Relaxed structures: Sn2S3Se

One point defect at a time was put into Sn2S3Se: Se vacancy; Sn interstitial; H interstitial. The perfect cell has 24 atoms. Its lattice was held, and the atoms relaxed.

Sn2S3Se (P3m1), relaxed in PBE+D3(BJ) (VASP):
{"group": "P3m1", "cell": {"a": 3.708, "c": 11.78}, "sites": [["S", "1a", 0, 0, 0.7521], ["S", "1b", "1/3", "2/3", 0.5033], ["S", "1b", "1/3", "2/3", 0.9927], ["Se", "1c", "2/3", "1/3", 0.256], ["Sn", "1a", 0, 0, 0.1179], ["Sn", "1c", "2/3", "1/3", 0.6282]]}

A neutral Se vacancy in Sn2S3Se (P3m1), 24-atom cell, relaxed in PBE+D3(BJ) (VASP):
23
Lattice="7.4157 0 0 -3.7078 6.4222 0 0 0 11.7804" pbc="T T T"
Sn 5.391 0.986 1.159
Sn -0.018 4.463 1.159
Sn 3.692 4.285 1.402
Sn 1.583 1.221 1.925
Se 3.985 2.134 3.049
Se -1.714 5.106 3.049
Se 1.835 5.357 2.994
S -1.789 3.168 5.927
S 1.892 3.171 5.896
S -3.66 6.401 5.896
S 0.033 6.398 5.905
Sn 0.039 2.113 7.4
Sn 3.749 2.11 7.38
Sn -1.811 5.323 7.38
Sn 1.893 5.324 7.36
S 5.591 1.024 8.844
S 1.879 1.05 8.841
S 0.049 4.271 8.844
S 3.741 4.257 8.832
S 5.559 3.207 11.644
S 7.333 0.008 11.728
S 3.365 0.192 11.727
S 1.801 3.27 11.728

A neutral Sn interstitial in Sn2S3Se (P3m1), 24-atom cell, relaxed in PBE+D3(BJ) (VASP):
{"group": "P3m1", "cell": {"a": 7.416, "c": 11.78}, "sites": [["S", "1a", 0, 0, 0.7587], ["S", "1c", "2/3", "1/3", 0.5122], ["S", "1c", "2/3", "1/3", 0.9846], ["S", "3d", 0.169, 0.338, 0.9764], ["S", "3d", 0.1704, 0.3407, 0.5135], ["S", "3d", 0.5051, 0.0103, 0.7669], ["Se", "1b", "1/3", "2/3", 0.2471], ["Se", "3d", 0.3519, 0.176, 0.2486], ["Sn", "1a", 0, 0, 0.0962], ["Sn", "1a", 0, 0, 0.3823], ["Sn", "1b", "1/3", "2/3", 0.6566], ["Sn", "3d", 0.0086, 0.5043, 0.1023], ["Sn", "3d", 0.3376, 0.1688, 0.6395]]}

A neutral H interstitial in Sn2S3Se (P3m1), 24-atom cell, relaxed in PBE+D3(BJ) (VASP):
25
Lattice="7.4157 0 0 -3.7078 6.4222 0 0 0 11.7804" pbc="T T T"
S 1.847 3.113 0.007
S -0.048 6.332 0.006
S 3.739 6.333 0.005
Sn 5.553 0.96 1.449
Sn 1.845 0.972 1.548
Sn -0.129 4.232 1.541
Sn 3.814 4.229 1.531
Se -0.03 2.056 3.116
Se 3.721 2.058 3.114
Se 1.848 5.204 3.059
Se -1.867 5.299 3.234
S 1.861 3.19 6.031
S 5.57 3.168 6.016
S 0.013 6.402 6.039
S 3.71 6.404 6.04
Sn 0.003 2.123 7.498
Sn 3.719 2.122 7.496
Sn -1.846 5.297 7.49
Sn 1.861 5.326 7.515
S 5.569 1.049 8.973
S 1.861 1.079 8.974
S 0.013 4.249 8.977
S 3.709 4.249 8.976
H 1.873 2.402 10.576
S 5.554 3.133 11.762
